Ag3Al5 (P-6m2)

The starting structure is that of Al (P6_3/mmc), with 3/8 of the Al replaced by Ag in one ordered arrangement.

How was it computed?
Structure relaxed by r2SCAN in our DFT code. Relaxed separately: the hybrid HSE06 (our DFT code) and PBEsol (our DFT code).

Computing times, on virtual CPUs of a shared AMD EPYC server
Method | k-points | One run
r2SCAN (our DFT code) | 14×14×2 | 53 s on 1 CPU
PBEsol (our DFT code) | 14×14×2 | 22 s on 1 CPU
rSCAN (VASP) | 14×14×2 | not given
HSE06 (our DFT code) | 11×11×2 | 48 s on 4 CPUs
One run is the wall time to compute the 8-atom cell from scratch, at fixed geometry with those k-points, plus any analysis of its bands, orbitals and charges, which differs between methods.

The resistivity is only the part that phonons cause in a perfect, ordered crystal, by the Boltzmann equation with harmonic phonons and no thermal expansion. In tests, half of 74 compounds measured 1.1 to 2 times r2SCAN's value, or 1.2 to 2.1 times PBEsol's, in part from their defects. A quarter measured more, carbides often several times as much, and a few about a third less than was computed. The mean over directions is the inverse of the mean conductivity, and is near a polycrystal's value. HSE06 tends to make a metal's bands too wide and its moments too large, so a GGA is often nearer to measurement.

What does the calculation predict?
Formation energy (eV/atom): r2SCAN gives 0.011, HSE06 gives −0.002, PBEsol gives −0.038
Volume per atom (Å³): r2SCAN gives 16.38, HSE06 gives 16.71, PBEsol gives 16.29
Resistivity from phonons at 300 K (mean over directions), in μΩ cm: r2SCAN gives 10.8, PBEsol gives 10.5
Bulk modulus (GPa): HSE06 gives 88, PBEsol gives 97

It has no band gap in r2SCAN, and the states at the Fermi level are mainly Al p and Al s. It has none in HSE06 either.

What is known of its stability?
At 0 K, r2SCAN finds no imaginary vibration in a supercell of 400 atoms.

Where are the atoms?
data_Ag3Al5
_symmetry_space_group_name_H-M 'P-6m2'
_symmetry_Int_Tables_number 187
_cell_length_a 2.88
_cell_length_b 2.88
_cell_length_c 18.249
_cell_angle_alpha 90
_cell_angle_beta 90
_cell_angle_gamma 120
loop_
_atom_site_label
_atom_site_fract_x
_atom_site_fract_y
_atom_site_fract_z
Al1 0.3333 0.6667 0.1231
Al2 0.6667 0.3333 0.5
Al3 0.3333 0.6667 0.3726
Ag1 0.6667 0.3333 0
Ag2 0.6667 0.3333 0.2458